Relaxed structures: K2H2VOF5

In K2H2VOF5, one V atom in 4 was replaced by Ti, Mn or Pb. All runs used one cell of 44 atoms, in which the atoms and the lattice relaxed.

K2H2VOF5 (C2/c), spin-polarized, relaxed in PBEsol:
{"group": "C2/c", "cell": {"a": 9.657, "b": 8.032, "c": 7.736, "beta": 97.77}, "sites": [["F", "4e", 0, 0.0533, 0.75], ["F", "8f", 0.0802, 0.2959, 0.9919], ["F", "8f", 0.1827, 0.3036, 0.6842], ["H", "8f", 0.0299, 0.3764, 0.1534], ["K", "8f", 0.1998, 0.0033, 0.5392], ["O", "4e", 0, 0.4454, 0.25], ["V", "4e", 0, 0.2987, 0.75]]}

K2H2VOF5 (C2/c), spin-polarized, relaxed in r2SCAN:
{"group": "C2/c", "cell": {"a": 9.602, "b": 7.989, "c": 7.844, "beta": 98.15}, "sites": [["F", "4e", 0, 0.0501, 0.75], ["F", "8f", 0.0801, 0.2955, 0.9891], ["F", "8f", 0.1847, 0.3032, 0.6872], ["H", "8f", 0.0296, 0.3734, 0.1574], ["K", "8f", 0.1995, 0.0047, 0.5365], ["O", "4e", 0, 0.442, 0.25], ["V", "4e", 0, 0.2974, 0.75]]}

K2H2VOF5 (C2/c), spin-polarized, relaxed in HSE12s:
{"group": "C2/c", "cell": {"a": 9.785, "b": 8.009, "c": 7.827, "beta": 97.07}, "sites": [["F", "4e", 0, 0.0546, 0.75], ["F", "8f", 0.079, 0.2981, 0.9865], ["F", "8f", 0.1799, 0.305, 0.6826], ["H", "8f", 0.0283, 0.3748, 0.1568], ["K", "8f", 0.1991, 0.0018, 0.538], ["O", "4e", 0, 0.4421, 0.25], ["V", "4e", 0, 0.2994, 0.75]]}

Ti substituting for V in K2H2VOF5 (C2/c), 1 in 4, spin-polarized, relaxed in PBEsol:
44
Lattice="0 -8.0061 0 3.8888 4.0031 7.6732 -9.6956 0 0.0606" pbc="T T T"
F -0.76 -5.648 0.056
F -5.686 -1.63 0.111
K -2.9 -4.026 0.277
K -7.859 0.062 0.315
H -4.716 -7.022 1.191
H 0.137 -2.994 1.178
F -3.277 -1.558 1.413
F -8.084 -5.568 1.486
V -0.24 -5.611 1.926
O -0.24 -3.549 1.926
F -0.24 0.413 1.926
F -5.088 -3.538 1.956
Ti -5.088 -1.612 1.956
O -5.088 0.428 1.956
F -2.091 -5.568 2.426
F -6.898 -1.558 2.499
H -0.616 -2.994 2.674
H -5.459 0.984 2.721
K -7.275 -4.026 3.636
K -2.316 0.062 3.598
F 0.28 -5.648 3.796
F -4.489 -1.63 3.801
F -1.251 -2.344 3.921
F -6.089 1.607 3.92
K -3.368 -4.046 4.219
K 1.403 -0.014 4.165
H -0.357 -5.007 5.02
H -5.156 -1.005 5.086
F 1.125 -2.429 5.287
F -3.712 1.568 5.281
O -0.75 -4.453 5.762
F -5.567 -4.413 5.774
V -0.728 -2.391 5.788
O -5.536 -0.45 5.823
F -0.72 -0.41 5.812
V -5.558 1.612 5.797
F 2.284 1.574 6.238
F -2.575 -2.435 6.305
H -1.13 2.998 6.5
H -5.93 -1.004 6.565
K 2.006 -4.017 7.36
K -2.918 -0.043 7.367
F -0.198 -2.396 7.665
F -5.036 1.659 7.665

Ti substituting for V in K2H2VOF5 (C2/c), 1 in 4, spin-polarized, relaxed in r2SCAN:
44
Lattice="0 -7.9753 0 3.8305 3.9876 7.7797 -9.5954 0 0.0844" pbc="T T T"
F -0.738 -5.621 0.097
F -5.619 -1.642 0.102
K -2.893 -3.958 0.281
K -7.748 0.031 0.33
H 0.12 -2.98 1.221
H -4.687 -6.946 1.26
F -3.19 -1.559 1.505
F -7.991 -5.564 1.556
V -0.242 -5.608 1.955
F -5.04 -3.592 1.998
O -0.242 -3.526 1.955
Ti -5.04 -1.622 1.998
F -0.242 0.392 1.955
O -5.04 0.476 1.998
F -2.088 -5.564 2.439
F -6.889 -1.559 2.491
H -0.603 -2.98 2.69
H -5.392 1.029 2.735
K -7.186 -3.958 3.714
K -2.331 0.031 3.665
F 0.254 -5.621 3.814
F -4.46 -1.642 3.893
F -1.229 -2.376 4.025
F -6.046 1.652 4.033
K -3.382 -4.035 4.242
K 1.395 -0.02 4.183
H -0.336 -5.001 5.171
H -5.157 -1.011 5.156
F 1.133 -2.39 5.385
F -3.692 1.547 5.393
O -5.604 -0.466 5.848
O -0.644 -4.454 5.927
F -5.516 -4.381 5.904
V -0.713 -2.372 5.883
F -0.732 -0.394 5.871
V -5.536 1.616 5.893
F 2.214 1.597 6.306
F -2.557 -2.441 6.382
H -5.912 -1.013 6.604
H -1.091 2.977 6.619
K 1.952 -4.007 7.508
K -2.866 -0.047 7.533
F -0.203 -2.336 7.742
F -5.019 1.612 7.75

Mn substituting for V in K2H2VOF5 (C2/c), 1 in 4, spin-polarized, relaxed in PBEsol:
44
Lattice="0 -7.91 0 3.9508 3.955 7.7823 -9.6952 0 -0.0174" pbc="T T T"
F -0.73 -5.556 0.092
K -2.938 -3.899 0.316
K -7.742 -0.045 0.313
H -4.692 -6.902 1.183
H 0.128 -2.965 1.172
F -8.097 -5.517 1.441
F -3.201 -1.55 1.466
V -0.224 -5.544 1.943
F -5.072 -3.546 1.935
O -0.224 -3.513 1.943
Mn -5.072 -1.587 1.935
F -0.224 0.416 1.943
O -5.072 0.453 1.935
F -2.047 -5.517 2.428
F -6.943 -1.55 2.403
H -0.576 -2.965 2.715
H -5.451 1.008 2.686
K -7.206 -3.899 3.553
K -2.402 -0.045 3.556
F 0.281 -5.556 3.795
F -6.094 1.64 3.92
F -1.181 -2.376 3.97
F -4.525 -1.622 3.997
K 1.474 -0.02 4.145
K -3.399 -3.951 4.157
H -5.165 -0.983 5.016
H -0.284 -4.889 5.084
F -3.73 1.507 5.307
F 1.193 -2.387 5.364
F -5.526 -4.434 5.823
F -0.667 -0.479 5.829
O -5.622 -0.403 5.767
V -5.554 1.574 5.799
O -0.571 -4.358 5.885
V -0.639 -2.381 5.853
F -2.463 -2.448 6.345
F 2.309 1.568 6.305
H -5.909 -0.934 6.567
H -1.028 2.972 6.636
K 2.029 -3.975 7.525
K -2.794 0.004 7.495
F -0.099 -2.315 7.732
F -5.012 1.579 7.681
F -1.668 2.333 7.655

Mn substituting for V in K2H2VOF5 (C2/c), 1 in 4, spin-polarized, relaxed in r2SCAN:
44
Lattice="0 -7.8449 0 3.8693 3.9224 7.9577 -9.4789 0 -0.026" pbc="T T T"
F -0.641 -5.543 0.106
K -7.592 0.009 0.237
K -2.847 -3.911 0.256
H -4.61 -6.885 1.216
H 0.106 -2.908 1.229
F -7.835 -5.501 1.546
F -3.171 -1.572 1.558
V -0.218 -5.529 1.986
F -4.957 -3.495 1.973
O -0.218 -3.457 1.986
Mn -4.957 -1.591 1.973
F -0.218 0.342 1.986
O -4.957 0.413 1.973
F -2.079 -5.501 2.4
F -6.743 -1.572 2.388
H -0.541 -2.908 2.743
H -5.304 0.96 2.731
K -7.067 -3.911 3.69
K -2.322 0.009 3.709
F 0.206 -5.543 3.866
F -4.478 -1.605 3.975
F -5.877 1.605 3.993
F -1.096 -2.294 4.059
K -3.273 -3.922 4.223
K 1.435 -0.027 4.212
H -0.329 -4.885 5.216
H -5.061 -0.973 5.163
F 1.231 -2.356 5.547
F -3.551 1.551 5.487
F -5.409 -4.338 5.917
O -5.428 -0.417 5.92
V -5.41 1.6 5.922
O -0.616 -4.34 5.984
V -0.634 -2.322 5.982
F -0.636 -0.415 5.987
F -2.494 -2.371 6.417
F 2.203 1.567 6.383
H -5.716 -0.963 6.688
H -0.984 2.95 6.741
K 1.999 -3.95 7.719
K -2.772 0.001 7.681
F -4.949 1.628 7.845
F -0.168 -2.317 7.911
F -1.566 2.317 7.929

Mn substituting for V in K2H2VOF5 (C2/c), 1 in 4, spin-polarized, relaxed in HSE06:
44
Lattice="0 -7.9865 0 4.0398 3.9933 7.9085 -9.8139 0 -0.0683" pbc="T T T"
F -0.742 -5.614 0.114
K -7.876 -0.005 0.217
K -2.968 -4.002 0.279
H -4.764 -7.037 1.185
H 0.115 -2.98 1.218
F -8.191 -5.559 1.4
F -3.36 -1.561 1.447
F -5.124 -3.488 1.934
Mn -5.124 -1.592 1.934
O -5.124 0.412 1.934
V -0.217 -5.601 1.969
O -0.217 -3.523 1.969
F -0.217 0.416 1.969
F -6.887 -1.561 2.422
F -2.057 -5.559 2.469
H -0.548 -2.98 2.719
H -5.483 0.949 2.684
K -7.28 -4.002 3.59
K -2.372 -0.005 3.652
F 0.308 -5.614 3.823
F -4.543 -1.603 3.919
F -1.149 -2.349 4.046
F -6.108 1.586 3.963
K -3.387 -3.964 4.24
K 1.488 -0.012 4.247
H -5.17 -0.983 5.125
H -0.317 -4.97 5.163
F 1.219 -2.449 5.417
F -3.728 1.567 5.365
F -5.603 -4.456 5.815
V -5.58 1.6 5.849
O -0.664 -4.43 5.904
V -0.628 -2.393 5.929
O -5.544 -0.437 5.873
F -0.605 -0.463 5.963
F -2.479 -2.427 6.412
F 2.387 1.545 6.429
H -5.891 -0.977 6.614
H -1.038 3.01 6.652
K -2.821 0.029 7.537
K 2.118 -4.005 7.599
F -5.059 1.644 7.732
F -0.1 -2.407 7.815
F -1.665 2.391 7.859

Pb substituting for V in K2H2VOF5 (C2/c), 1 in 4, spin-polarized, relaxed in PBEsol:
44
Lattice="-0.0421 -7.9361 0.0202 4.1246 3.9697 7.79 -10.107 -0.0524 0.0014" pbc="T T T"
F -0.821 -5.532 0.155
K -8.313 -0.209 0.208
K -3.094 -3.962 0.314
H 0.144 -3.022 1.239
F -8.527 -5.676 1.371
H -4.596 -6.39 1.529
F -2.983 -1.677 1.468
Pb -5.305 -1.382 1.835
F -5.352 -3.673 1.85
F -0.277 0.455 1.924
V -0.193 -5.564 1.97
O 0.006 -3.549 2.08
F -7.602 -1.568 2.38
O -4.522 -6.703 2.46
F -1.949 -5.396 2.53
H -0.546 -3.063 2.762
H -5.358 -6.473 2.94
K -7.556 -3.897 3.525
K -2.432 -0.123 3.58
F 0.391 -5.605 3.783
F -1.297 -2.558 4.048
F -6.529 1.582 3.999
K -3.673 -4.122 4.113
F -4.683 -1.727 4.121
K 1.449 -0.067 4.171
H -0.233 -4.96 5.126
H -5.494 -1.087 5.062
F 1.081 -2.438 5.33
F -4.167 1.355 5.309
O -6.125 -0.546 5.697
F -0.809 -0.551 5.787
V -5.951 1.464 5.803
F -5.896 -4.539 5.879
V -0.716 -2.483 5.861
O -0.511 -4.483 5.956
F 2.368 1.542 6.339
F -2.495 -2.6 6.409
H -1.176 2.902 6.49
H -6.302 -1.029 6.553
F -2.071 2.287 7.319
K 2.049 -4.002 7.532
K -2.953 -0.103 7.467
F -5.396 1.4 7.632
F -0.13 -2.354 7.662

Pb substituting for V in K2H2VOF5 (C2/c), 1 in 4, spin-polarized, relaxed in r2SCAN:
44
Lattice="-0.0672 -7.8756 0.0514 4.0737 3.9221 7.7704 -10.1089 -0.0837 0.0848" pbc="T T T"
F -0.837 -5.521 0.196
K -8.324 -0.228 0.218
K -3.128 -3.936 0.334
H 0.126 -2.974 1.291
F -8.532 -5.673 1.465
F -3.036 -1.663 1.525
H -4.593 -6.214 1.678
F -5.383 -3.557 1.867
Pb -5.358 -1.312 1.88
F -0.26 0.405 1.936
V -0.194 -5.546 2.002
O -0.012 -3.503 2.107
F -7.639 -1.649 2.392
O -4.492 -6.392 2.625
F -1.942 -5.372 2.574
H -0.571 -3.029 2.762
H -5.38 -6.358 3.021
K -7.551 -3.921 3.632
K -2.474 -0.115 3.648
F 0.41 -5.58 3.802
F -6.612 1.432 4.04
F -1.355 -2.546 4.115
F -4.722 -1.747 4.137
K 1.376 -0.148 4.143
K -3.681 -4.113 4.163
H -5.568 -1.157 5.133
H -0.278 -4.991 5.204
F 1.029 -2.471 5.39
F -4.239 1.264 5.373
O -6.199 -0.651 5.756
V -6.032 1.38 5.841
F -6.003 -4.558 5.909
V -0.774 -2.497 5.924
F -0.848 -0.563 5.867
O -0.58 -4.518 6.005
F 2.287 1.487 6.303
F -2.565 -2.62 6.462
H -1.197 2.816 6.493
H -6.361 -1.132 6.594
F -2.122 2.216 7.366
K -3.057 -0.138 7.542
K 1.991 -4.017 7.588
F -0.195 -2.405 7.725
F -5.487 1.35 7.672

Pb substituting for V in K2H2VOF5 (C2/c), 1 in 4, spin-polarized, relaxed in HSE12s:
44
Lattice="-0.0768 -7.8895 0.0376 4.2877 3.9469 7.9113 -10.3112 -0.0954 -0.0799" pbc="T T T"
F -0.84 -5.595 0.197
K -8.492 -0.255 0.193
K -3.025 -3.975 0.417
H 0.136 -3.001 1.223
F -8.69 -5.666 1.364
F -3.068 -1.655 1.514
H -4.799 -6.202 1.567
F -5.448 -3.614 1.706
Pb -5.398 -1.389 1.853
V -0.2 -5.556 2.032
O -0.084 -3.508 2.035
F -0.217 0.411 2.024
F -7.684 -1.672 2.358
O -4.624 -6.485 2.462
F -1.978 -5.387 2.645
H -0.592 -2.987 2.663
H -5.454 -6.419 2.96
K -7.682 -4.028 3.467
K -2.514 -0.044 3.59
F 0.406 -5.52 3.883
F -4.798 -1.836 4.043
F -6.589 1.447 4.005
K -3.782 -4.222 4.149
F -1.353 -2.487 4.195
K 1.577 -0.013 4.215
H -0.29 -4.888 5.138
H -5.594 -1.192 5.143
F 1.02 -2.483 5.319
F -4.163 1.237 5.346
O -6.149 -0.668 5.777
V -5.995 1.377 5.841
F -5.984 -4.578 5.896
O -0.66 -4.403 5.91
V -0.702 -2.485 5.904
F -0.75 -0.639 5.868
F -2.408 -2.533 6.517
F 2.497 1.468 6.501
H -1.214 2.916 6.516
H -6.342 -1.161 6.593
F -1.99 2.33 7.348
F -0.029 -2.418 7.602
K -3.028 -0.022 7.578
K 2.259 -4.058 7.727
F -5.409 1.375 7.697

Pb substituting for V in K2H2VOF5 (C2/c), 1 in 4, spin-polarized, relaxed in HSE06:
44
Lattice="-0.0732 -7.9499 0.0329 4.2949 3.9799 7.9577 -10.3447 -0.0911 -0.0741" pbc="T T T"
F -0.822 -5.622 0.187
K -8.524 -0.253 0.196
K -3.047 -3.998 0.379
H 0.147 -3.026 1.244
F -8.728 -5.71 1.342
F -3.055 -1.676 1.522
H -4.817 -6.292 1.573
F -5.462 -3.678 1.75
Pb -5.398 -1.423 1.877
V -0.195 -5.595 2.039
O -0.034 -3.527 2.077
F -0.22 0.419 2.054
F -7.702 -1.652 2.384
O -4.66 -6.608 2.468
F -2.002 -5.403 2.575
H -0.584 -3.016 2.687
H -5.486 -6.485 2.976
K -7.739 -4.039 3.478
K -2.514 -0.05 3.614
F 0.383 -5.573 3.898
F -6.613 1.505 4.035
K -3.81 -4.249 4.147
F -4.787 -1.822 4.089
F -1.37 -2.513 4.229
K 1.589 -0.013 4.255
H -0.298 -4.919 5.174
H -5.612 -1.17 5.172
F 1.021 -2.497 5.353
F -4.181 1.266 5.384
O -6.194 -0.647 5.797
F -5.993 -4.593 5.943
V -0.71 -2.507 5.943
F -0.759 -0.644 5.907
V -6.021 1.412 5.879
O -0.665 -4.432 5.954
F 2.497 1.508 6.527
F -2.423 -2.554 6.567
H -6.363 -1.137 6.63
H -1.226 2.933 6.577
F -1.987 2.341 7.396
K -3.046 -0.025 7.614
F -0.032 -2.434 7.652
F -5.44 1.385 7.745
K 2.277 -4.067 7.781
